Crystal record: Hf3TiRh2 (P4/mmm)

This crystal was derived from Hf3TaRh2 (P4/mmm) by replacing Ta by Ti.

The geometry is from PBEsol (our DFT code, 420 eV cutoff) under symmetry constraints. Values from the hybrid HSE06 (our DFT code) follow a separate relaxation.

Computing times, on virtual CPUs of a shared AMD EPYC server
Method | k-points | One run
PBEsol (our DFT code) | 11×11×4 | 39 s on 1 CPU
r2SCAN (our DFT code) | 11×11×4 | 62 s on 1 CPU
HSE06 (our DFT code) | 9×9×3 | 87 s on 4 CPUs
One run is the wall time to compute the 6-atom cell from scratch, at fixed geometry with those k-points, plus any analysis of its bands, orbitals and charges, which differs between methods.

The plasma energy is the unscreened one, from the bands' slopes on the Fermi surface, which was sampled on a fine grid of its own, and not on the k-mesh. It is not the plasmon's energy, which is shifted by transitions between bands. Among metals that have been measured, Drude fits to optical data mostly come within 10% of such values for simple and noble metals. They are up to about 40% lower for transition metals and their compounds, and lower still for strongly correlated ones. The mean over directions is a root mean square, and can be far from the value in any one direction: here the values in the basal plane and along c differ by a factor of up to 1.6. Spin-orbit coupling can matter with Hf: in tests on metals with 5d elements, it lowered the plasma energy by 5% typically and 17% at most. The product ρλ of resistivity and mean free path follows from the Fermi surface alone, which was sampled on a fine grid of its own, and not on the k-mesh. It assumes one mean free path λ for all electrons, and gives neither ρ nor λ by itself. The smaller it is, the less resistivity a thin film's or wire's surfaces add. As a guide to real films it is rough: among metals that have been measured, fits to resistivity against thickness match it for some, and are larger for most, at times tenfold. The mean over directions is a harmonic one, and can be far from the value in any one direction: here the values in the basal plane and along c differ by a factor of up to 2.6. Spin-orbit coupling can matter with Hf: in tests on W and Pt, it raised ρλ by 10 to 25%. HSE06 tends to make a metal's bands too wide and its moments too large, so a GGA is often nearer to measurement.

The crystal is tetragonal (P4/mmm). Its primitive cell in POSCAR format:
Hf3TiRh2
1.0
3.2496 0 0
0 3.2496 0
0 0 9.9381
Rh Hf Ti
2 3 1
Direct
0.5 0.5 0.155
0.5 0.5 0.845
0 0 0
0 0 0.3209
0 0 0.6791
0.5 0.5 0.5

At 0 K, PBEsol finds an imaginary vibration in a supercell of 192 atoms, which may only come from too few k-points, though PBEsol in the program VASP finds no imaginary vibration at the zone centre.

Method | Formation energy (eV/atom) | Volume per atom (Å³) | Drude plasma energy (mean over directions), in eV | Resistivity times mean free path, ρλ (mean over directions), in 10⁻¹⁶ Ω m²
PBEsol | −0.574 | 17.49 | 3.91 | 12.2
HSE06 | −0.671 | 17.98 | n/a | n/a

It has no band gap in PBEsol, and the states at the Fermi level are mainly Hf d and Ti d. It has none in HSE06 either.